Relaxed structures: OsBi6O12

Hydrostatic pressure was applied to OsBi6O12. The atoms and the lattice relaxed at each pressure.

OsBi6O12 (R-3), relaxed in PBEsol (VASP):
{"group": "R-3", "cell": {"a": 10.22, "c": 9.324}, "sites": [["Bi", "18f", 0.0484, 0.7995, 0.6549], ["O", "18f", 0.0403, 0.8304, 0.3925], ["O", "18f", 0.0445, 0.8671, 0.8877], ["Os", "3a", 0, 0, 0]]}

OsBi6O12 (R-3), at 4 GPa, relaxed in r2SCAN (VASP):
{"group": "R-3", "cell": {"a": 10.18, "c": 9.239}, "sites": [["Bi", "18f", 0.0492, 0.8008, 0.6554], ["O", "18f", 0.0403, 0.8337, 0.3897], ["O", "18f", 0.0476, 0.8691, 0.8865], ["Os", "3a", 0, 0, 0]]}

OsBi6O12 (R-3), at 4 GPa, relaxed in PBEsol (VASP):
{"group": "R-3", "cell": {"a": 10.104, "c": 9.231}, "sites": [["Bi", "18f", 0.0495, 0.7971, 0.6535], ["O", "18f", 0.0406, 0.83, 0.3922], ["O", "18f", 0.0472, 0.8671, 0.8875], ["Os", "3a", 0, 0, 0]]}

OsBi6O12 (R-3), at 8 GPa, relaxed in r2SCAN (VASP):
{"group": "R-3", "cell": {"a": 10.076, "c": 9.154}, "sites": [["Bi", "18f", 0.05, 0.7984, 0.654], ["O", "18f", 0.0405, 0.8332, 0.3894], ["O", "18f", 0.0499, 0.8692, 0.8862], ["Os", "3a", 0, 0, 0]]}

OsBi6O12 (R-3), at 8 GPa, relaxed in PBEsol (VASP):
{"group": "R-3", "cell": {"a": 10.015, "c": 9.138}, "sites": [["Bi", "18f", 0.0503, 0.7953, 0.6524], ["O", "18f", 0.0407, 0.8303, 0.3913], ["O", "18f", 0.0498, 0.8677, 0.887], ["Os", "3a", 0, 0, 0]]}

OsBi6O12 (R-3), at 12 GPa, relaxed in r2SCAN (VASP):
{"group": "R-3", "cell": {"a": 9.993, "c": 9.073}, "sites": [["Bi", "18f", 0.0507, 0.7966, 0.6528], ["O", "18f", 0.0407, 0.8332, 0.3889], ["O", "18f", 0.0519, 0.8695, 0.8857], ["Os", "3a", 0, 0, 0]]}

OsBi6O12 (R-3), at 12 GPa, relaxed in PBEsol (VASP):
{"group": "R-3", "cell": {"a": 9.941, "c": 9.046}, "sites": [["Bi", "18f", 0.0508, 0.7938, 0.6514], ["O", "18f", 0.0407, 0.8309, 0.39], ["O", "18f", 0.0522, 0.8685, 0.8864], ["Os", "3a", 0, 0, 0]]}
